Ti3Pb2S2 (R-3m)

This crystal was modelled from Rh3Pb2S2 (R-3m) by replacing Rh by Ti.

Structure relaxed by PBEsol in the program GPAW. Relaxed separately: the machine-learned potential SevenNet-0.

Computing times, on virtual CPUs of a shared server
Method | k-points | One run
PBEsol (GPAW) | 8×8×8 | 2.8 min on 6 CPUs
SCAN (VASP) | 8×8×8 | not given
SevenNet-0 | n/a | under 1 s on 1 CPU
One run is the wall time to compute the 7-atom cell from scratch, at fixed geometry with those k-points, plus any analysis of its bands, orbitals and charges, which differs between methods.

The density of states is a broadened average over interpolated bands, and can be 20% or more from the value at the Fermi level itself. The formation energy's elemental references include the S8 molecule.

Trigonal, R-3m (No. 166, hexagonal axes), with a = 5.846 Å, c = 14.217 Å
S 6c (0, 0, 0.2842)
Ti 9d (0, 1/2, 1/2)
Pb 3b (0, 0, 1/2), 3a (0, 0, 0)

Property | PBEsol | SevenNet-0
Formation energy (eV/atom) | −0.664 | −0.666
Volume per atom (Å³) | 20.04 | 20.47
Bulk modulus (GPa) | n/a | 70
Density of states at E_F (states/eV per atom) | 0.79 | n/a
Shear modulus (GPa) | n/a | 28
Debye temperature from elasticity (K) | n/a | 242
Highest phonon at Γ (cm⁻¹) | n/a | 372

It has no band gap in PBEsol, and the states at the Fermi level are mainly Ti d.

At 0 K, local-orbital LDA in the program SIESTA finds no imaginary vibration at the zone centre.